Relaxed structures: Pt2GeSi

One point defect at a time was put into Pt2GeSi: Si-on-Ge antisite; Pt-on-Ge antisite; Ge-on-Pt antisite (next to 4 Ge and 2 Si). The perfect cell has 32 atoms. Its lattice was held, and the atoms relaxed.

A neutral Si-on-Ge antisite in Pt2GeSi (P4mm), 32-atom cell, relaxed in PBEsol (Quantum ESPRESSO):
{"group": "I4mm", "cell": {"a": 9.797, "c": 9.996}, "sites": [["Ge", "2a", 0, 0, 0.5837], ["Ge", "4b", 0, 0.5, 0.0843], ["Ge", "8c", 0.2495, 0.2495, 0.5833], ["Pt", "2a", 0, 0, 0.335], ["Pt", "2a", 0, 0, 0.8437], ["Pt", "4b", 0, 0.5, 0.3375], ["Pt", "8c", 0.2495, 0.2495, 0.3375], ["Pt", "8d", 0, 0.2442, 0.1627], ["Pt", "8d", 0, 0.2499, 0.6655], ["Si", "2a", 0, 0, 0.0841], ["Si", "8d", 0, 0.2492, 0.9146], ["Si", "8d", 0, 0.2498, 0.414]]}

A neutral Pt-on-Ge antisite in Pt2GeSi (P4mm), 32-atom cell, relaxed in PBEsol (Quantum ESPRESSO):
{"group": "I4mm", "cell": {"a": 9.797, "c": 9.996}, "sites": [["Ge", "2a", 0, 0, 0.5767], ["Ge", "4b", 0, 0.5, 0.0803], ["Ge", "8c", 0.2482, 0.2482, 0.0853], ["Pt", "2a", 0, 0, 0.0765], ["Pt", "2a", 0, 0, 0.3405], ["Pt", "2a", 0, 0, 0.8141], ["Pt", "4b", 0, 0.5, 0.3392], ["Pt", "8c", 0.249, 0.249, 0.3396], ["Pt", "8d", 0, 0.253, 0.6638], ["Pt", "8d", 0, 0.261, 0.1665], ["Si", "8d", 0, 0.233, 0.9188], ["Si", "8d", 0, 0.2518, 0.4143]]}

A neutral Ge-on-Pt antisite (next to 4 Ge and 2 Si) in Pt2GeSi (P4mm), 32-atom cell, relaxed in PBEsol (Quantum ESPRESSO):
{"group": "I4mm", "cell": {"a": 9.797, "c": 9.996}, "sites": [["Ge", "2a", 0, 0, 0.1585], ["Ge", "8d", 0, 0.2484, 0.5846], ["Ge", "8d", 0, 0.2557, 0.0843], ["Pt", "2a", 0, 0, 0.6625], ["Pt", "4b", 0, 0.5, 0.1634], ["Pt", "8c", 0.2496, 0.2496, 0.6656], ["Pt", "8d", 0, 0.2508, 0.8382], ["Pt", "8d", 0, 0.2567, 0.3404], ["Si", "2a", 0, 0, 0.4072], ["Si", "2a", 0, 0, 0.9035], ["Si", "4b", 0, 0.5, 0.4165], ["Si", "8c", 0.2492, 0.2492, 0.414]]}
